Triclinic CaCuAuSn2 from first principles

This crystal was derived from CaCu2Sn2 (C2/m) by making a 2 + 2 superlattice of Cu and Au (010) planes, then rearranging the Au and Cu atoms into a pattern of space group P1.

Structure relaxed by r2SCAN in our DFT code. Also run on that structure: the hybrid HSE06 (our DFT code). Relaxed separately: PBEsol (our DFT code).

Computing times, on virtual CPUs of a shared AMD EPYC server
Method | k-points | One run
r2SCAN (our DFT code) | 7×4×3 | 4.6 min on 4 CPUs
r2SCAN (VASP) | 7×4×3 | not given
PBEsol (our DFT code) | 7×4×3 | 5.2 min on 2 CPUs
r2SCAN+D3(BJ) (our DFT code) | 7×4×3 | 4.3 min on 2 CPUs
HSE06 (our DFT code) | 7×4×3 | 3.9 min on 16 CPUs
One run is the wall time to compute the 20-atom cell from scratch, at fixed geometry with those k-points, plus any analysis of its bands, orbitals and charges, which differs between methods.

HSE06 tends to make a metal's bands too wide and its moments too large, so a GGA is often nearer to measurement. The density of states is a broadened average over interpolated bands, and can be 20% or more from the value at the Fermi level itself. The k-mesh alone can make changes of about 3% in the density of states, so its trend here is hardly resolved.

The crystal is triclinic (P1). Its primitive cell in POSCAR format:
CaCuAuSn2
1.0
-0.6616 4.9087 0.0015
0.0067 0.0036 8.7614
10.6088 0.0742 0.0081
Ca Au Cu Sn
4 4 4 8
Direct
0.0229 0.9988 0.9968
0.9916 0.4982 0.0012
0.5111 0.2508 0.4971
0.4881 0.7481 0.505
0.4143 0.9903 0.2612
0.4135 0.5086 0.2583
0.599 0.9986 0.7498
0.0732 0.2493 0.2465
0.894 0.2561 0.7605
0.8936 0.7413 0.7605
0.6059 0.4987 0.7366
0.0973 0.7499 0.232
0.9395 0.9825 0.37
0.9386 0.5161 0.3684
0.416 0.264 0.8535
0.4127 0.7333 0.8524
0.067 0.0012 0.6447
0.074 0.4976 0.6458
0.5574 0.2483 0.1303
0.5902 0.7511 0.1294

Property | Method and value
Formation energy (eV/atom) | r2SCAN gives −0.414, PBEsol gives −0.429
Volume per atom (Å³) | r2SCAN gives 22.83, PBEsol gives 22.35
Density of states within 0.4 eV of E_F (states/eV per atom) | r2SCAN gives 0.37, HSE06 gives 0.32, PBEsol gives 0.38

It has no band gap in r2SCAN. It has none in HSE06 either.

At 0 K, the machine-learned potential SevenNet-0 finds no imaginary vibration in a supercell of 80 atoms. In r2SCAN another ordering, of space group Cm, lies 5 meV/atom lower.